Relaxed structures: NiSi

In NiSi, every Ni atom was replaced by Co or Pd. Each began in the structure of NiSi, and the atoms and the lattice relaxed within its symmetry.

CoSi (P213), relaxed in PBEsol (GPAW):
{"group": "P2_13", "cell": {"a": 4.399}, "sites": [["Co", "4a", 0.1457, 0.1457, 0.1457], ["Si", "4a", 0.1567, 0.3433, 0.6567]]}

PdSi (P213), held on the lattice of NiSi, relaxed in PBEsol (GPAW):
{"group": "P2_13", "cell": {"a": 4.477}, "sites": [["Pd", "4a", 0.1557, 0.1557, 0.1557], ["Si", "4a", 0.1527, 0.3473, 0.6527]]}
